Relaxed structures: Sb2FeGaO6

Biaxial strain was applied to Sb2FeGaO6 in the (0001) plane. Positive strain is tensile. The atoms and the rest of the lattice relaxed, so that the only stress is the imposed one.

Sb2FeGaO6 (R3), spin-polarized, relaxed in PBE (VASP):
{"group": "R3", "cell": {"a": 5.652, "c": 14.51}, "sites": [["Fe", "3a", 0, 0, 0.2746], ["Ga", "3a", 0, 0, 0.7777], ["O", "9b", 0.0203, 0.4705, 0.0553], ["O", "9b", 0.0246, 0.5481, 0.5542], ["Sb", "3a", 0, 0, 0.4816], ["Sb", "3a", 0, 0, 0.9835]]}

Sb2FeGaO6 (R3), -1.5% biaxial strain in the (0001) plane, spin-polarized, relaxed in PBE (VASP):
{"group": "R3", "cell": {"a": 5.567, "c": 14.524}, "sites": [["Fe", "3a", 0, 0, 0.2756], ["Ga", "3a", 0, 0, 0.7788], ["O", "9b", 0.02, 0.4592, 0.0546], ["O", "9b", 0.0244, 0.559, 0.5534], ["Sb", "3a", 0, 0, 0.4828], ["Sb", "3a", 0, 0, 0.9849]]}

Sb2FeGaO6 (R3), -3% biaxial strain in the (0001) plane, spin-polarized, relaxed in PBE (VASP):
{"group": "R3", "cell": {"a": 5.482, "c": 14.57}, "sites": [["Fe", "3a", 0, 0, 0.2767], ["Ga", "3a", 0, 0, 0.7799], ["O", "9b", 0.0196, 0.451, 0.054], ["O", "9b", 0.0239, 0.567, 0.5525], ["Sb", "3a", 0, 0, 0.4839], ["Sb", "3a", 0, 0, 0.9862]]}

Sb2FeGaO6 (R3), -4.5% biaxial strain in the (0001) plane, spin-polarized, relaxed in PBE (VASP):
{"group": "R3", "cell": {"a": 5.398, "c": 14.659}, "sites": [["Fe", "3a", 0, 0, 0.2779], ["Ga", "3a", 0, 0, 0.7812], ["O", "9b", 0.0188, 0.4448, 0.0534], ["O", "9b", 0.023, 0.5728, 0.5516], ["Sb", "3a", 0, 0, 0.4848], ["Sb", "3a", 0, 0, 0.9871]]}

Sb2FeGaO6 (R3), -4.5% biaxial strain in the (0001) plane, other dimensions held, spin-polarized, relaxed in PBE (VASP):
{"group": "R3", "cell": {"a": 5.398, "c": 14.51}, "sites": [["Fe", "3a", 0, 0, 0.2776], ["Ga", "3a", 0, 0, 0.7808], ["O", "9b", 0.0194, 0.4434, 0.053], ["O", "9b", 0.0236, 0.5751, 0.5513], ["Sb", "3a", 0, 0, 0.4861], ["Sb", "3a", 0, 0, 0.9884]]}
